Relaxed structures: In2O3

Films of In2O3 with (110) faces were cut to different thicknesses. Each has the bulk's composition, and bare surfaces. The in-plane lattice was held at the bulk's, and all atoms relaxed.

In2O3 (C2/m), relaxed in PBEsol (Quantum ESPRESSO):
{"group": "C2/m", "cell": {"a": 12.091, "b": 3.305, "c": 6.835, "beta": 106.32}, "sites": [["In", "4i", 0.1326, 0, 0.8249], ["In", "4i", 0.1489, 0.5, 0.327], ["O", "4i", 0.0268, 0.5, 0.7981], ["O", "4i", 0.1598, 0, 0.5326], ["O", "4i", 0.2073, 0, 0.1446]]}

The (110) surface of In2O3 (C2/m), 6.4 Å film, relaxed in PBEsol (Quantum ESPRESSO):
20
Lattice="6.835 -0.0003 0 -1.698 6.0328 0 0 0 18.5147" pbc="T T F"
O -0.304 5.616 6.912
O 3.114 5.616 6.912
O 0.824 2.386 7.114
O 4.241 2.385 7.114
In 2.579 1.212 7.322
In 5.997 1.212 7.322
In 0.773 4.274 8.038
In 4.19 4.273 8.038
O -0.971 3.855 9.212
O 2.447 3.855 9.213
O 2.69 0.367 9.302
O 6.108 0.366 9.302
In -0.751 5.981 10.476
In 2.666 5.981 10.476
In 2.558 3.009 11.193
In 5.975 3.009 11.193
O 0.896 1.836 11.4
O 4.314 1.836 11.4
O 0.325 4.639 11.602
O 3.743 4.638 11.602

The (110) surface of In2O3 (C2/m), 9.5 Å film, relaxed in PBEsol (Quantum ESPRESSO):
30
Lattice="6.835 -0.0003 0 -1.698 6.0328 0 0 0 21.6934" pbc="T T F"
O 3.536 2.334 6.405
In 5.434 1.72 6.95
O 0.413 2.516 6.911
O -0.476 5.573 7.426
In 3.688 4.103 7.481
In 1.972 1.38 7.831
O 3.278 6.004 7.843
In 0.148 4.004 8.548
O 5.034 3.031 8.705
O 2.169 3.413 8.758
O 3.12 0.971 9.657
In 5.19 0.573 9.959
O 0.283 1.359 10.011
In 3.393 2.993 10.503
O -0.062 4.423 10.589
O 3.501 4.926 11.104
In 1.744 0.323 11.19
O 4.854 1.957 11.682
In -0.053 2.743 11.735
O 2.017 2.345 12.036
O 1.271 5.936 12.935
O 0.103 0.285 12.988
In 3.291 5.344 13.146
In 3.165 1.935 13.862
O 0.161 3.344 13.851
In -0.249 5.246 14.213
O 3.915 3.775 14.267
In -0.297 1.596 14.744
O 4.724 0.8 14.782
O 1.601 0.982 15.288

The (110) surface of In2O3 (C2/m), 12.7 Å film, relaxed in PBEsol (Quantum ESPRESSO):
40
Lattice="6.835 -0.0003 0 -1.698 6.0328 0 0 0 24.8722" pbc="T T F"
O 3.568 2.438 6.404
O 0.434 2.606 6.914
In 5.46 1.802 6.953
In 3.748 4.213 7.486
O -0.528 5.671 7.451
O 4.929 0.065 7.826
In 2.009 1.47 7.802
In 0.156 4.101 8.554
O 5.053 3.103 8.715
O 2.186 3.524 8.723
O 3.083 1.069 9.665
In 5.14 0.687 9.948
O 0.222 1.464 10.1
In 3.316 3.112 10.488
O 0.04 4.519 10.582
O 3.724 5.029 11.076
In 1.692 0.4 11.265
O 4.789 2.069 11.735
In -0.081 2.877 11.78
O 2.006 2.453 12.017
O 1.433 5.99 12.855
O 0.348 0.342 13.137
In 3.52 5.567 13.092
In 3.445 2.01 13.607
O -0.285 3.414 13.796
O 3.399 3.924 14.29
In 0.124 5.331 14.384
O 4.915 0.947 14.772
In -0.003 1.724 14.925
O 2.055 1.341 15.207
O 1.253 4.92 16.149
O 5.222 5.34 16.158
In 3.283 4.342 16.318
O 0.208 2.346 17.047
In 3.128 0.941 17.07
O 3.967 2.772 17.421
In -0.309 4.231 17.386
In 6.512 0.608 17.92
O 3.005 5.837 17.958
O -0.128 6.006 18.468
